Relaxed structures: AlNbO4

One point defect at a time was put into AlNbO4: O vacancy (site 1 of 4); O vacancy (site 4 of 4). The perfect cell has 36 atoms. Its lattice was held, and the atoms relaxed.

A neutral O vacancy (site 1 of 4) in AlNbO4 (C2/m), 36-atom cell, relaxed in PBE:
35
Lattice="-1.9978 -3.793 6.224 4.1285 1.8965 6.2255 -6.1262 5.6895 -0.0015" pbc="T T T"
O -4.775 3.765 1.291
Nb -5.295 5.69 1.469
O -2.69 -0.012 2.955
O -2.658 3.781 2.962
O 0.675 0.005 3.265
Nb -2.811 0.005 4.756
Nb -2.811 3.786 4.756
O -3.37 1.895 4.925
O -3.324 5.688 4.95
Al 0.824 0.019 5.115
Al -5.301 1.877 5.113
Al 0.829 3.792 5.126
O 1.203 1.906 5.316
O -4.949 3.802 5.331
O -4.938 -0.019 5.377
O -1.033 0.064 5.371
O -7.146 1.895 5.351
O -1.029 3.731 5.376
O -2.973 0.084 7.092
O 0.928 0.054 7.097
O -5.202 1.899 7.106
O 3.178 1.89 7.084
O -2.982 3.72 7.073
O 0.926 3.736 7.118
Al -4.834 -0.003 7.339
Al 1.339 1.896 7.33
Al -4.841 3.797 7.319
O -0.65 -1.868 7.503
Nb -1.197 0.051 7.698
Nb -1.203 3.743 7.689
O -4.663 3.818 9.174
O -1.303 0.133 9.491
O -1.326 3.648 9.479
Nb 1.331 -1.894 10.97
O 0.813 0.004 11.2
